Computed properties of AuVO2 (R-3m)

AuVO2 was built from AuSbO2 (C2/m; itself made from FeO by substitution) by replacing Sb by As, then replacing As by V.

VASP relaxed the cell in PBEsol, with PBE PAW potentials (O, V_sv, Au), a 520 eV cutoff, Gaussian smearing of 0.1 eV. A copy was also relaxed with the machine-learned potential PET-OMAD-S.

Computing times, on virtual CPUs of a shared server
Method | k-points | One run
PBEsol (VASP) | 12×12×12 | 1.8 min on 1 CPU
r2SCAN (VASP) | 12×12×12 | 3 min on 2 CPUs
PET-OMAD-S | n/a | under 1 s on 1 CPU
One run is the wall time to compute the 4-atom cell from scratch, at fixed geometry with those k-points, plus any analysis of its bands, orbitals and charges, which differs between methods.

The cell's proportions changed by 47% as it relaxed. A machine-learned potential finds that this structure, once disturbed, distorts and gains at least 7 meV per atom. The density of states is a broadened average over interpolated bands, and can be 20% or more from the value at the Fermi level itself. The properties listed below are for a state without spin. A further run found that under PBEsol a magnetic state lies lower, so the missing moment comes from the set-up and isn't that functional's prediction. The Fermi velocity is from interpolated bands, which at times puts it 10 to 20% too low.

data_AuVO2
_symmetry_space_group_name_H-M 'R-3m'
_symmetry_Int_Tables_number 166
_cell_length_a 2.761
_cell_length_b 2.761
_cell_length_c 23.699
_cell_angle_alpha 90
_cell_angle_beta 90
_cell_angle_gamma 120
loop_
_atom_site_label
_atom_site_fract_x
_atom_site_fract_y
_atom_site_fract_z
O1 0 0 0.1214
V1 0 0 0.5
Au1 0 0 0

At 0 K, PET-OMAD-S finds it unstable, with imaginary vibration in a supercell of 64 atoms (down to 122i cm⁻¹).

Property | PBEsol | PET-OMAD-S
Formation energy (eV/atom) | −1.581 | n/a
Volume per atom (Å³) | 13.04 | 13.18
Bulk modulus (GPa) | n/a | 59
Density of states at E_F (states/eV per atom) | 0.80 | n/a
Mean Fermi velocity (10⁵ m/s) | 2.9 | n/a

It has no band gap in PBEsol, and the states at the Fermi level are mainly V d.